Relaxed structures: CaPd3Ti4O12

In CaPd3Ti4O12, one Ti atom in 8 was replaced by V, Sb or Ta. All runs used one cell of 40 atoms, in which the atoms and the lattice relaxed.

CaPd3Ti4O12 (Im-3), relaxed in r2SCAN (VASP):
{"group": "Im-3", "cell": {"a": 7.505}, "sites": [["Ca", "2a", 0, 0, 0], ["O", "24g", 0, 0.2948, 0.1789], ["Pd", "6b", 0, 0, 0.5], ["Ti", "8c", 0.25, 0.25, 0.25]]}

CaPd3Ti4O12 (Im-3), relaxed in PBEsol (VASP):
{"group": "Im-3", "cell": {"a": 7.469}, "sites": [["Ca", "2a", 0, 0, 0], ["O", "24g", 0, 0.295, 0.1771], ["Pd", "6b", 0, 0, 0.5], ["Ti", "8c", 0.25, 0.25, 0.25]]}

V substituting for Ti in CaPd3Ti4O12 (Im-3), 1 in 8, spin-polarized, relaxed in r2SCAN (VASP):
{"group": "R-3", "cell": {"a": 10.599, "c": 12.969}, "sites": [["Ca", "6c", 0, 0, 0.2493], ["O", "18f", 0.0208, 0.156, 0.91], ["O", "18f", 0.0209, 0.1579, 0.4079], ["O", "18f", 0.0383, 0.2558, 0.2113], ["O", "18f", 0.0383, 0.2559, 0.7121], ["Pd", "18f", 0.0007, 0.5008, 0.7497], ["Ti", "3b", 0, 0, 0.5], ["Ti", "9d", 0, 0.5, 0.5], ["Ti", "9e", 0, 0.5, 0], ["V", "3a", 0, 0, 0]]}

V substituting for Ti in CaPd3Ti4O12 (Im-3), 1 in 8, spin-polarized, relaxed in PBEsol (VASP):
{"group": "R-3", "cell": {"a": 10.551, "c": 12.895}, "sites": [["Ca", "6c", 0, 0, 0.2494], ["O", "18f", 0.0196, 0.1573, 0.4073], ["O", "18f", 0.0196, 0.1553, 0.9104], ["O", "18f", 0.0388, 0.2551, 0.7117], ["O", "18f", 0.039, 0.2551, 0.2105], ["Pd", "18f", 0.0004, 0.501, 0.7496], ["Ti", "3b", 0, 0, 0.5], ["Ti", "9d", 0, 0.5, 0.5], ["Ti", "9e", 0, 0.5, 0], ["V", "3a", 0, 0, 0]]}

Sb substituting for Ti in CaPd3Ti4O12 (Im-3), 1 in 8, relaxed in r2SCAN (VASP):
{"group": "R-3", "cell": {"a": 10.678, "c": 12.989}, "sites": [["Ca", "6c", 0, 0, 0.2551], ["O", "18f", 0.0174, 0.1564, 0.9079], ["O", "18f", 0.0231, 0.1577, 0.4075], ["O", "18f", 0.0371, 0.2583, 0.2112], ["O", "18f", 0.038, 0.254, 0.7127], ["Pd", "18f", 0.0041, 0.504, 0.2505], ["Sb", "3a", 0, 0, 0], ["Ti", "3b", 0, 0, 0.5], ["Ti", "9d", 0, 0.5, 0.5], ["Ti", "9e", 0, 0.5, 0]]}

Sb substituting for Ti in CaPd3Ti4O12 (Im-3), 1 in 8, relaxed in PBEsol (VASP):
{"group": "R-3", "cell": {"a": 10.639, "c": 12.921}, "sites": [["Ca", "6c", 0, 0, 0.2556], ["O", "18f", 0.0153, 0.1567, 0.9067], ["O", "18f", 0.0221, 0.1572, 0.4069], ["O", "18f", 0.0378, 0.2584, 0.2104], ["O", "18f", 0.0386, 0.2534, 0.7119], ["Pd", "18f", 0.0045, 0.5045, 0.2505], ["Sb", "3a", 0, 0, 0], ["Ti", "3b", 0, 0, 0.5], ["Ti", "9d", 0, 0.5, 0.5], ["Ti", "9e", 0, 0.5, 0]]}

Ta substituting for Ti in CaPd3Ti4O12 (Im-3), 1 in 8, relaxed in r2SCAN (VASP):
{"group": "R-3", "cell": {"a": 10.655, "c": 13.057}, "sites": [["Ca", "6c", 0, 0, 0.2554], ["O", "18f", 0.0203, 0.1578, 0.9074], ["O", "18f", 0.0229, 0.158, 0.4078], ["O", "18f", 0.0379, 0.2568, 0.2115], ["O", "18f", 0.0388, 0.2553, 0.7122], ["Pd", "18f", 0.0029, 0.5024, 0.2499], ["Ta", "3a", 0, 0, 0], ["Ti", "3b", 0, 0, 0.5], ["Ti", "9d", 0, 0.5, 0.5], ["Ti", "9e", 0, 0.5, 0]]}

Ta substituting for Ti in CaPd3Ti4O12 (Im-3), 1 in 8, relaxed in PBEsol (VASP):
{"group": "R-3", "cell": {"a": 10.602, "c": 12.997}, "sites": [["Ca", "6c", 0, 0, 0.2555], ["O", "18f", 0.0187, 0.1574, 0.9066], ["O", "18f", 0.0216, 0.1575, 0.4073], ["O", "18f", 0.0386, 0.2565, 0.2108], ["O", "18f", 0.0396, 0.255, 0.7113], ["Pd", "18f", 0.0027, 0.5025, 0.2499], ["Ta", "3a", 0, 0, 0], ["Ti", "3b", 0, 0, 0.5], ["Ti", "9d", 0, 0.5, 0.5], ["Ti", "9e", 0, 0.5, 0]]}
